Computed properties of YTiNi4Ga2 (P-6m2)

This crystal was derived from YScNi4Ga2 (P-6m2) by replacing Sc by Ti.

Structure relaxed by r2SCAN in a DFT program. Relaxed separately: the hybrid HSE06 and PBEsol.

Computing times, on virtual CPUs of a shared AMD EPYC server
Method | k-points | One run
r2SCAN | 10×10×4 | 75 s on 1 CPU
PBEsol | 10×10×4 | 61 s on 1 CPU
r2SCAN+rVV10 | 10×10×4 | 48 s on 1 CPU
HSE06 | 8×8×3 | 80 s on 4 CPUs
HISS+SOC | 8×8×3 | 2.6 min on 16 CPUs
One run is the wall time to compute the 8-atom cell from scratch, at fixed geometry with those k-points, plus any analysis of its bands, orbitals and charges, which differs between methods.

The properties listed below are for a state with no moment on Ni. The resistivity is only the part that phonons cause in a perfect, ordered crystal, by the Boltzmann equation with harmonic phonons and no thermal expansion. In tests, half of 74 compounds measured 1.1 to 2 times r2SCAN's value, or 1.2 to 2.1 times PBEsol's, in part from their defects. A quarter measured more, carbides often several times as much, and a few about a third less than was computed. The mean over directions is the inverse of the mean conductivity, and is near a polycrystal's value. HSE06 tends to make a metal's bands too wide and its moments too large, so a GGA is often nearer to measurement.

The crystal is hexagonal (P-6m2). Its primitive cell in fractional coordinates:
a, b, c = 4.049, 4.049, 8.216 Å; α, β, γ = 90°, 90°, 120°
Ti 0.3333 0.6667 0.5
Ni 0 0 0.3504
Ni 0 0 0.6496
Ni 0.3333 0.6667 0.1999
Ni 0.3333 0.6667 0.8001
Ga 0.6667 0.3333 0.2732
Ga 0.6667 0.3333 0.7268
Y 0 0 0

Formation energy (eV/atom): r2SCAN gives −0.523, HSE06 gives −0.535, PBEsol gives −0.542
Volume per atom (Å³): r2SCAN gives 14.58, HSE06 gives 14.57, PBEsol gives 14.32
Resistivity from phonons at 300 K (mean over directions), in μΩ cm: r2SCAN gives 32.6, PBEsol gives 32.1
Bulk modulus (GPa): PBEsol gives 134

It has no band gap in r2SCAN. It has none in HSE06 or HISS+SOC either.

At 0 K, r2SCAN finds no imaginary vibration in a supercell of 256 atoms.